Relaxed structures: CuAlSnO4

The amount of N in CuAlSnO4 was varied, by putting it in place of one O atom (2-fold site) in cells of 42 and 14 atoms. In each cell the atoms and the lattice relaxed.

CuAlSnO4 (Imma), spin-polarized, relaxed in r2SCAN+D3(BJ) (our DFT code):
{"group": "Imma", "cell": {"a": 5.745, "b": 6.308, "c": 8.444}, "sites": [["Al", "4e", 0, 0.25, 0.1423], ["Cu", "4d", 0.25, 0.25, 0.75], ["O", "8h", 0, 0.0159, 0.2588], ["O", "8i", 0.247, 0.25, 0.4878], ["Sn", "4b", 0, 0, 0.5]]}

CuAlSnO4 (Imma), spin-polarized, relaxed in LDA (CP2K):
{"group": "Imma", "cell": {"a": 5.703, "b": 6.257, "c": 8.46}, "sites": [["Al", "4e", 0, 0.25, 0.144], ["Cu", "4d", 0.25, 0.25, 0.75], ["O", "8h", 0, 0.011, 0.2582], ["O", "8i", 0.2475, 0.25, 0.4883], ["Sn", "4b", 0, 0, 0.5]]}

N substituting for O (2-fold site) in CuAlSnO4 (Imma), 4.17% N, spin-polarized, relaxed in PBE (our DFT code):
42
Lattice="0 -6.3156 0.0051 0 -0.0068 8.7048 -8.7571 3.1612 -4.3549" pbc="T T T"
Al -8.739 -1.646 -3.09
O -5.838 -2.941 -2.275
N -5.838 0.175 -2.244
Cu -7.258 1.523 -2.17
Cu -4.419 1.523 -2.17
O -8.708 3.119 -2.101
Al -5.838 -1.453 -1.279
O -1.473 -1.607 -0.15
O -7.307 -1.572 -0.121
O -4.369 -1.572 -0.121
Sn -2.923 -3.17 0.003
Sn -8.755 -0.015 -0.012
Sn -2.922 -0.015 -0.012
Sn -8.753 3.145 -0.002
O -1.464 -4.771 0.145
O -4.364 -4.732 0.183
O -7.312 1.584 0.178
Al -5.838 1.599 1.296
O -2.901 -3.214 2.084
O -2.901 0.073 2.081
Cu -7.284 -1.559 2.179
Cu -4.392 -1.559 2.179
Cu -1.52 -1.6 2.211
O -0.032 -3.303 2.261
O -5.838 -3.191 2.269
O -5.838 0.087 2.294
Al -2.913 -4.729 3.079
O -1.446 -4.769 4.205
O -4.368 -4.689 4.177
O -7.308 1.627 4.172
Sn -5.838 -3.144 4.372
O -7.317 -1.598 4.447
O -4.359 -1.598 4.447
Sn -5.838 0.024 4.387
O -1.455 -1.616 4.495
Al -2.937 -1.653 5.615
O -0.018 -3.088 6.436
O -0.018 -0.059 6.434
Cu -1.399 -4.761 6.566
O -2.968 -3.203 6.609
O -2.887 -0.148 6.611
Al -0.006 -1.574 7.429

N substituting for O (2-fold site) in CuAlSnO4 (Imma), 12.5% N, spin-polarized, relaxed in PBE (our DFT code):
14
Lattice="-5.8341 0 0 -2.917 3.1476 -4.4041 2.917 -3.1078 -4.3746" pbc="T T T"
O -2.917 0.188 -6.7
O 0 -0.062 -6.467
Al -2.917 1.706 -5.713
O -7.294 1.611 -4.582
O -4.374 1.611 -4.582
Sn -5.834 3.135 -4.402
Sn -5.834 0.022 -4.349
O -1.472 -1.587 -4.235
O 1.472 -1.587 -4.235
Al -2.917 -1.638 -3.083
N -5.834 0.179 -2.288
Cu -7.242 1.524 -2.176
Cu -4.426 1.524 -2.176
O -2.917 -0.114 -2.102

N substituting for O (2-fold site) in CuAlSnO4 (Imma), 12.5% N, spin-polarized, relaxed in r2SCAN+D3(BJ) (our DFT code):
14
Lattice="-5.7579 0 0 -2.8789 3.1041 -4.3123 2.8789 -3.0708 -4.2875" pbc="T T T"
O -2.879 0.178 -6.559
O 0 -0.048 -6.339
Al -2.879 1.675 -5.579
O -7.194 1.583 -4.468
O -4.322 1.583 -4.468
Sn 0 0.016 -4.255
Sn -5.758 3.09 -4.313
O -1.443 -1.567 -4.167
O 1.443 -1.567 -4.167
Al -2.879 -1.614 -3.043
N -5.758 0.164 -2.228
O -2.879 -0.121 -2.064
Cu -4.355 1.509 -2.137
Cu -1.403 1.509 -2.137

N substituting for O (2-fold site) in CuAlSnO4 (Imma), 12.5% N, spin-polarized, relaxed in LDA (CP2K) (doubtful):
14
Lattice="-5.6855 0 0 -2.8427 3.0966 -4.3137 2.8427 -3.0589 -4.2858" pbc="T T T"
O -2.843 0.178 -6.568
O 0 -0.07 -6.333
Al -2.843 1.671 -5.592
O -7.1 1.58 -4.466
O -4.271 1.58 -4.466
Sn -5.685 3.083 -4.318
O -1.427 -1.56 -4.176
O 1.427 -1.56 -4.176
Sn 0 0.018 -4.249
Al -2.843 -1.613 -3.022
N -5.685 0.172 -2.23
O -2.843 -0.098 -2.069
Cu -7.053 1.51 -2.128
Cu -4.318 1.51 -2.128
